Relaxed structures: InS

In a sheet of InS, a fraction x of the In atoms was replaced by Ga. Every composition used one cell of 12 atoms with 6 of these sites, and the atoms and the in-plane lattice relaxed.

A sheet of In2GaS3, relaxed in PBEsol (VASP):
12
Lattice="0 6.4865 0 -5.6174 -3.2432 0 0 0 17.993" pbc="T T F"
S -1.763 1.07 6.505
S -3.809 4.236 6.505
S -0.045 4.425 6.505
In -3.745 0 7.62
Ga 0 0 7.562
In -1.872 3.243 7.804
In 0 0 10.189
In -3.745 0 10.373
Ga -1.872 3.243 10.431
S -1.828 1.181 11.488
S -3.68 4.236 11.488
S -0.109 4.313 11.488

A sheet of InGaS2, relaxed in PBEsol (VASP):
12
Lattice="0 6.3985 0 -5.5412 -3.1992 0 0 0 17.8945" pbc="T T F"
S -3.771 -2.089 6.513
S -1.847 0.978 6.513
S -5.465 1.111 6.513
Ga -3.694 0 7.548
Ga 0 0 7.548
In -1.847 3.199 7.764
In -3.694 0 10.159
In 0 0 10.159
Ga -1.847 3.199 10.385
S -1.847 1.144 11.421
S -3.627 4.227 11.421
S -0.067 4.227 11.421

A sheet of InGa5S6, relaxed in PBEsol (VASP) (doubtful):
12
Lattice="0 6.2502 0 -5.4128 -3.1251 0 0 0 17.6976" pbc="T T F"
S -3.64 -2.065 6.515
S -1.804 1.005 6.515
S -5.381 1.06 6.515
Ga -1.804 3.125 7.484
Ga -3.609 0 7.634
Ga 0 0 7.634
Ga -3.609 0 10.088
Ga 0 0 10.088
In -1.804 3.125 10.058
S -3.724 -2.017 11.219
S -1.804 0.909 11.219
S -5.298 1.108 11.219
